Computed properties of Sn4H6Cl10Ge4 (P-1)

This crystal was modelled from C4H6Cl10Si4 (P-1) by replacing Si by Ge, then replacing C by Sn.

Structure relaxed by HSE06+D3 in the program VASP. Relaxed separately: r2SCAN+D3(BJ) (our DFT code).

Computing times, on virtual CPUs of a shared AMD EPYC server
Method | k-points | One run
HSE06+D3 (VASP) | 3×3×2 | not given
r2SCAN+D3(BJ) (our DFT code) | 3×3×2 | 65 s on 2 CPUs
MS0 (VASP) | 3×3×2 | not given
mBJ (VASP) | 3×3×2 | not given
RS-DDH (VASP) | 2×2×1 | not given
One run is the wall time to compute the 24-atom cell from scratch, at fixed geometry with those k-points, plus any analysis of its bands, orbitals and charges, which differs between methods. One run of RS-DDH (VASP) leaves out the run for its permittivity. Semilocal runs correct the energies, forces and stresses of HSE06+D3 (VASP) for a coarse k-mesh, and a single run's time leaves them out.

An atom moved by 1.8 Å as the cell relaxed, so its bonds may not be those that it was built with. The cell's proportions changed by 51% as it relaxed. HSE06+D3 (VASP): In tests on layered crystals, this functional mostly had a layer's own lattice within 1%, but put the layers 2 to 3% too far apart. The HSE06+D3 k-mesh is coarse, which can put its gap about 0.05 eV off.

Property | Method and value
Band gap (eV) | HSE06+D3 gives 3.64, r2SCAN+D3(BJ) gives 2.86
Formation energy (eV/atom) | r2SCAN+D3(BJ) gives −0.498
Volume per atom (Å³) | HSE06+D3 gives 26.86, r2SCAN+D3(BJ) gives 24.56
Harmonic-mean electron mass (m_e) | HSE06+D3 gives 1.089, r2SCAN+D3(BJ) gives 0.880

mBJ in the program VASP disagrees on the harmonic-mean electron mass, giving 2.250 m_e. The hybrid RS-DDH in the program VASP disagrees on the band gap, giving 4.73 eV. The machine-learned potential SevenNet-l3i5+D3(BJ) has no result, as it relaxes the crystal to another structure.

At 0 K, rVV10 in our DFT code finds no imaginary vibration at the zone centre.

Triclinic, P-1 (No. 2), with a = 6.688 Å, b = 9.952 Å, c = 9.998 Å, α = 89.3°, β = 75.6°, γ = 89.2°
H 2i (0.517, 0.349, 0.499), 2i (0.129, 0.120, 0.306), 2i (0.797, 0.151, 0.543)
Sn 2i (0.262, 0.331, 0.582), 2i (0.002, 0.224, 0.433)
Ge 2i (0.084, 0.556, 0.691), 2i (0.239, 0.164, 0.792)
Cl 2i (0.233, 0.518, 0.231), 2i (0.801, 0.396, 0.133), 2i (0.641, 0.778, 0.039), 2i (0.079, 0.885, 0.129), 2i (0.605, 0.023, 0.282)